Relaxed structures: MnFe2CoNi2

In MnFe2CoNi2, every Ni atom was replaced by Pd or Pt. Each began in the structure of MnFe2CoNi2, and the atoms and the lattice relaxed within its symmetry.

MnFe2CoPd2 (P2/m), held on the lattice of MnFe2CoNi2, spin-polarized, relaxed in PBE (VASP):
{"group": "P2/m", "cell": {"a": 4.168, "b": 2.76, "c": 6.239, "beta": 102.28}, "sites": [["Co", "1e", 0.5, 0.5, 0], ["Fe", "2m", 0.322, 0, 0.7026], ["Mn", "1a", 0, 0, 0], ["Pd", "2n", 0.1997, 0.5, 0.3523]]}
